Relaxed structures: RbAlS2

Superlattices of RbAlS2 and RbGaS2 were built with (100) interfaces. Each has n planes of Al and then n of Ga, and n was varied. Indices refer to the conventional cell of the ordered crystal (Ama2). Each stands free: its atoms and lattice relaxed, so the two kinds of layer share one in-plane lattice. The two pure crystals are given unstrained, in the same structure.

RbAlS2 (Ama2), relaxed in PBEsol (GPAW):
{"group": "Ama2", "cell": {"a": 5.79, "b": 12.18, "c": 6.996}, "sites": [["Al", "4a", 0, 0, 0.6064], ["Rb", "4b", 0.25, 0.3157, 0.4911], ["S", "4b", 0.25, 0.0965, 0.7901], ["S", "4b", 0.25, 0.392, 0.9462]]}

Rb2AlGaS4 (C2), 1 + 1 superlattice, relaxed in PBEsol (GPAW):
{"group": "C2", "cell": {"a": 12.189, "b": 6.962, "c": 5.865, "beta": 90.02}, "sites": [["Al", "2b", 0, 0.3917, 0.5], ["Ga", "2a", 0, 0.395, 0], ["Rb", "4c", 0.1836, 0.0118, 0.2449], ["S", "4c", 0.0974, 0.2074, 0.7465], ["S", "4c", 0.1095, 0.5537, 0.2556]]}

Rb2AlGaS4 (C2), 1 + 1 superlattice, relaxed in r2SCAN (VASP):
{"group": "C2", "cell": {"a": 12.383, "b": 7.019, "c": 5.858, "beta": 90.02}, "sites": [["Al", "2b", 0, 0.6087, 0.5], ["Ga", "2a", 0, 0.6065, 0], ["Rb", "4c", 0.1861, 0.9882, 0.7546], ["S", "4c", 0.095, 0.7903, 0.2529], ["S", "4c", 0.1059, 0.4477, 0.7461]]}

Rb2AlGaS4 (Pm), 2 + 2 superlattice, relaxed in PBEsol (GPAW):
{"group": "Pm", "cell": {"a": 6.961, "b": 11.738, "c": 7.016, "beta": 119.71}, "sites": [["Al", "2c", 0.6131, 0.1233, 0.0047], ["Ga", "2c", 0.6002, 0.3731, 0.9951], ["Rb", "1a", 0.1819, 0, 0.3743], ["Rb", "1b", 0.161, 0.5, 0.3597], ["Rb", "2c", 0.8052, 0.2483, 0.6333], ["S", "1a", 0.5645, 0, 0.224], ["S", "1a", 0.705, 0, 0.8144], ["S", "1b", 0.5464, 0.5, 0.213], ["S", "1b", 0.6851, 0.5, 0.796], ["S", "2c", 0.3371, 0.2419, 0.7811], ["S", "2c", 0.89, 0.2493, 0.1951]]}

Rb2AlGaS4 (Pm), 2 + 2 superlattice, relaxed in r2SCAN (VASP):
{"group": "Pm", "cell": {"a": 7.014, "b": 11.73, "c": 7.117, "beta": 119.5}, "sites": [["Al", "2c", 0.6127, 0.1235, 0.0037], ["Ga", "2c", 0.6023, 0.3733, 0.9961], ["Rb", "1a", 0.1825, 0, 0.3775], ["Rb", "1b", 0.1656, 0.5, 0.3664], ["Rb", "2c", 0.8029, 0.249, 0.6287], ["S", "1a", 0.5607, 0, 0.2159], ["S", "1a", 0.7031, 0, 0.8173], ["S", "1b", 0.5455, 0.5, 0.206], ["S", "1b", 0.6877, 0.5, 0.8036], ["S", "2c", 0.3422, 0.2435, 0.7881], ["S", "2c", 0.885, 0.2493, 0.1901]]}

RbGaS2 (Ama2), relaxed in PBEsol (GPAW):
{"group": "Ama2", "cell": {"a": 5.958, "b": 12.193, "c": 6.917}, "sites": [["Ga", "4a", 0, 0, 0.6072], ["Rb", "4b", 0.25, 0.3173, 0.4847], ["S", "4b", 0.25, 0.0983, 0.795], ["S", "4b", 0.25, 0.3892, 0.947]]}

RbGaS2 (Ama2), relaxed in r2SCAN (VASP):
{"group": "Ama2", "cell": {"a": 5.945, "b": 12.374, "c": 6.969}, "sites": [["Ga", "4a", 0, 0, 0.608], ["Rb", "4b", 0.25, 0.3145, 0.4849], ["S", "4b", 0.25, 0.0954, 0.7926], ["S", "4b", 0.25, 0.3933, 0.9483]]}
